Relaxed structures: Ti6In6P2N

In Ti6In6P2N, every Ti atom was replaced by Cr or Sn. Each began in the structure of Ti6In6P2N, and the atoms and the lattice relaxed within its symmetry.

Cr6In6P2N (C2/m), spin-polarized, unstable to distortion according to a learned potential, relaxed in PBEsol (VASP):
{"group": "C2/m", "cell": {"a": 5.616, "b": 9.721, "c": 9.291, "beta": 101.66}, "sites": [["Cr", "4i", 0.2363, 0, 0.1091], ["Cr", "8j", 0.1867, 0.3501, 0.1101], ["In", "4i", 0.0455, 0, 0.6547], ["In", "8j", 0.0546, 0.331, 0.6547], ["N", "2b", 0, 0.5, 0], ["P", "4g", 0, 0.1668, 0]]}

Sn6In6P2N (started in C2/m), unstable to distortion according to a learned potential, relaxed in PBEsol (VASP):
{"group": "P-31m", "cell": {"a": 6.228, "c": 10.681}, "sites": [["In", "6k", 0, 0.3422, 0.6142], ["N", "1a", 0, 0, 0], ["P", "2c", "1/3", "2/3", 0], ["Sn", "6k", 0, 0.2992, 0.1484]]}

Sn6In6P2N (C2/m), held on the lattice of Ti6In6P2N, relaxed in r2SCAN (VASP):
{"group": "C2/m", "cell": {"a": 5.762, "b": 9.965, "c": 10.112, "beta": 100.86}, "sites": [["In", "4i", 0.1565, 0.5, 0.4054], ["In", "8j", 0.1168, 0.1768, 0.3809], ["N", "2b", 0, 0.5, 0], ["P", "4g", 0, 0.1628, 0], ["Sn", "4i", 0.2479, 0, 0.1685], ["Sn", "8j", 0.1976, 0.3494, 0.1541]]}

Sn6In6P2N (C2/m), held on the lattice of Ti6In6P2N, relaxed in PBEsol (VASP):
{"group": "C2/m", "cell": {"a": 5.702, "b": 9.86, "c": 10.043, "beta": 100.8}, "sites": [["In", "4i", 0.1562, 0.5, 0.4051], ["In", "8j", 0.1171, 0.1765, 0.3811], ["N", "2b", 0, 0.5, 0], ["P", "4g", 0, 0.1619, 0], ["Sn", "4i", 0.2478, 0, 0.1696], ["Sn", "8j", 0.1982, 0.3485, 0.1548]]}
